Crystal record: Sr2Fe4P3Br3 (Amm2)

Sr2Fe4P3Br3 was modelled from Ba2Fe4P3Br3 (Amm2; itself made from BaFe2S3 by substitution) by replacing Ba by Sr.

Method
We optimised the atoms and lattice with plane-wave PBEsol in VASP, keeping the symmetry. We then ran r2SCAN (VASP) on the result. For comparison we relaxed it with the machine-learned potential PET-OMat-S.

Computing times, on virtual CPUs of a shared server
Method | k-points | One run
PBEsol (VASP) | 6×5×5 | 2.2 min on 16 CPUs
r2SCAN (VASP) | 6×5×5 | 6.7 min on 16 CPUs
PET-OMat-S | n/a | under 1 s on 1 CPU
One run is the wall time to compute the 12-atom cell from scratch, at fixed geometry with those k-points, plus any analysis of its bands, orbitals and charges, which differs between methods.

The formation energy's elemental references include the Br2 molecule and orthorhombic P. Bulk Sr2Fe4P3Br3 was computed with parallel spins. At its relaxed geometry under PBEsol, one antiparallel start ends about 145 meV per magnetic atom higher, and no other order was tried.

Structure
The crystal is orthorhombic (Amm2). Its primitive cell in extended XYZ format, in Å:
12
Lattice="5.0844 0 0 0 3.8234 6.4535 0 -3.8234 6.4535" pbc="T T T"
P 0 1.148 7.822
P 0 -1.148 7.822
P 2.542 0 1.683
Fe 3.808 -2.596 6.74
Fe 3.808 2.596 6.74
Fe 1.276 2.596 6.74
Fe 1.276 -2.596 6.74
Br 2.542 -1.632 4.74
Br 2.542 1.632 4.74
Br 0 0 11.378
Sr 2.542 0 8.974
Sr 0 0 3.324

Properties
Property | PBEsol | PET-OMat-S | r2SCAN
Formation energy (eV/atom) | −0.611 | −0.599 | n/a
Spin moment per atom (μB) | 0.82 | n/a | 1.00
Volume per atom (Å³) | 20.91 | 22.25 | n/a
Bulk modulus (GPa) | n/a | 37 | n/a

It has no band gap in PBEsol, and the states at the Fermi level are mainly Fe d.

Stability
At 0 K, PET-OMat-S finds no imaginary vibration in a supercell of 24 atoms.